Ca2AgAs (Fm-3m)

Ca2AgAs was built from Sr2AgAs (Fm-3m) by replacing Sr by Ca.

r2SCAN: meta-GGA DFT (VASP), gave the structure
HSE06: hybrid DFT (VASP), at the r2SCAN geometry
PBEsol: plane-wave DFT (Quantum ESPRESSO), relaxed for itself
PET-MAD-S 1.6: machine-learned potential, relaxed for itself

Computing times, on virtual CPUs of a shared Intel Xeon server
Method | k-points | One run
r2SCAN (VASP) | 6×6×6 | not given
PBEsol (Quantum ESPRESSO) | 6×6×6 | 2.2 min on 1 CPU
r2SCAN+D3(BJ) (GPAW) | 6×6×6 | not given
HSE03 (VASP) | 4×4×4 | not given
HSE06 (VASP) | 4×4×4 | not given
PET-MAD-S 1.6 | n/a | under 1 s on 1 CPU
One run is the wall time to compute the 4-atom cell from scratch, at fixed geometry with those k-points, plus any analysis of its bands, orbitals and charges, which differs between methods.

A review of the runs doubts the band gap from HSE03 (VASP) and HSE06 (VASP), as the k-points may have missed a band edge, or a crossing of bands.

The crystal is cubic (Fm-3m). Its primitive cell in POSCAR format:
Ca2AgAs
1.0
0 3.6344 3.6344
3.6344 0 3.6344
3.6344 3.6344 0
As Ca Ag
1 2 1
Direct
0.5 0.5 0.5
0.25 0.25 0.25
0.75 0.75 0.75
0 0 0

Property | Method and value
Band gap (eV) | r2SCAN gives 0.00, HSE06 gives 0.29, PBEsol gives 0.00
Formation energy (eV/atom) | r2SCAN gives −0.810, PBEsol gives −0.733, PET-MAD-S 1.6 gives −0.794
Volume per atom (Å³) | r2SCAN gives 24.00, PBEsol gives 23.16, PET-MAD-S 1.6 gives 24.05
Bulk modulus (GPa) | PBEsol gives 51, PET-MAD-S 1.6 gives 44
Shear modulus (GPa) | PBEsol gives 31, PET-MAD-S 1.6 gives 23
Debye temperature from elasticity (K) | PBEsol gives 296, PET-MAD-S 1.6 gives 259
Highest TO phonon at Γ (cm⁻¹) | PBEsol gives 187, PET-MAD-S 1.6 gives 181

It has no band gap in r2SCAN.

At 0 K, PBEsol finds no imaginary vibration at the zone centre.